Eu5Sn2As6 (Pbam)

The starting structure is Crystallography Open Database 4329211.

VASP relaxed the atoms and the lattice in PBE+U, with PBE PAW potentials (As, Sn_d, Eu), a 520 eV cutoff, Gaussian smearing of 0.1 eV, U = 6 eV on Eu f and 2×2×6 k-points along the computed cell's own vectors. The spins are collinear and spin–orbit coupling is left out, so no moment has an orbital part. An atom's moment is the part within a sphere round it, so the atoms' moments needn't add up to the cell's. In a test, a search of spin orders like the one below ended with antiparallel spins for three in four known antiferromagnets, and with parallel ones for seven in eight ferromagnets.

Computing times, on virtual CPUs of a shared server
Method | k-points | Work | Runs | Total CPU time
PBE+U (VASP) | 2×2×6 | 1 cell of 26 atoms, relaxed | 5 | 97 h
A total includes any relaxation, mostly from another method's geometry, and further runs for band edges, spin states, other properties or references, whose cells and meshes can differ.

The PBE+U formation energy is against the pure elements, each relaxed by the same method, and has no fitted corrections. In a test on known compounds, such values lay typically 0.05 eV per atom from measured enthalpies, and over 0.18 in one case of ten. It doesn't show whether the crystal is stable against other compounds.

The crystal is orthorhombic, Pbam (No. 55), with a = 12.517 Å, b = 13.999 Å, c = 4.288 Å. These and the sites are of the conventional cell, and the computed one has 26 atoms.

Element | Site | Position | Spin moment in PBE+U (μB)
As | 4h | 0.0758, 0.4035, 1/2 | −0.05
As | 4h | 0.1670, 0.0814, 1/2 | −0.05
As | 4g | 0.3717, 0.3012, 0 | −0.03
Sn | 4h | 0.2887, 0.3947, 1/2 | 0.00
Eu | 4g | 0.1221, 0.2468, 0 | 6.72
Eu | 4g | 0.3659, 0.0686, 0 | 6.73
Eu | 2a | 0, 0, 0 | 6.72

Property | Method and value
Net spin moment of the 26-atom cell | PBE+U gives 69.90 μB
Formation energy | PBE+U gives −0.900 eV/atom
Volume | PBE+U gives 28.90 Å³ per atom

In PBE+U the state given has parallel spins, and no gap or one of under 0.1 eV. Its spins started with sizes of 7 μB on Eu. The crystal was first relaxed from a start with parallel spins, and one other pattern of signs was then tried at that geometry. The first state is the one given. The other had antiparallel spins that don't cancel, with a net moment of 14.00 μB for this cell, and lay 2 meV per atom of Eu above it. So small a difference leaves the true order open. The relaxation kept the symmetry of the atoms and their starting spins. Any distortions of under 0.02 Å were then averaged out.

The measured lattice constant a is 12.281 Å at 150 K (Wang et al., 2012), while PBE+U gives 12.517 Å. The measured lattice constant b is 13.941 Å at 150 K (Wang et al., 2012), while PBE+U gives 13.999 Å. The measured lattice constant c is 4.2029 Å at 150 K (Wang et al., 2012), while PBE+U gives 4.288 Å.